Relaxed structures: Fe

In pure Fe, one Fe atom in 32 was replaced by Nb, Mo or Re. All runs used one cell of 32 atoms, in which the atoms and the lattice relaxed.

Nb substituting for Fe in Fe (Im-3m), 1 in 32, spin-polarized, relaxed in PBEsol (VASP):
{"group": "Fm-3m", "cell": {"a": 11.221}, "sites": [["Fe", "4b", 0, 0, 0.5], ["Fe", "8c", 0.25, 0.25, 0.25], ["Fe", "24d", 0, 0.25, 0.25], ["Fe", "24e", 0, 0, 0.2518], ["Fe", "32f", 0.1246, 0.1246, 0.3754], ["Fe", "32f", 0.1278, 0.1278, 0.1278], ["Nb", "4a", 0, 0, 0]]}

Mo substituting for Fe in Fe (Im-3m), 1 in 32, spin-polarized, relaxed in PBEsol (VASP) (doubtful):
{"group": "Fm-3m", "cell": {"a": 11.205}, "sites": [["Fe", "4b", 0, 0, 0.5], ["Fe", "8c", 0.25, 0.25, 0.25], ["Fe", "24d", 0, 0.25, 0.25], ["Fe", "24e", 0, 0, 0.2511], ["Fe", "32f", 0.1246, 0.1246, 0.3754], ["Fe", "32f", 0.1268, 0.1268, 0.1268], ["Mo", "4a", 0, 0, 0]]}

Re substituting for Fe in Fe (Im-3m), 1 in 32, spin-polarized, relaxed in PBEsol (VASP) (doubtful):
{"group": "Fm-3m", "cell": {"a": 11.2}, "sites": [["Fe", "4b", 0, 0, 0.5], ["Fe", "8c", 0.25, 0.25, 0.25], ["Fe", "24d", 0, 0.25, 0.25], ["Fe", "24e", 0, 0, 0.2505], ["Fe", "32f", 0.1246, 0.1246, 0.3754], ["Fe", "32f", 0.1265, 0.1265, 0.1265], ["Re", "4a", 0, 0, 0]]}
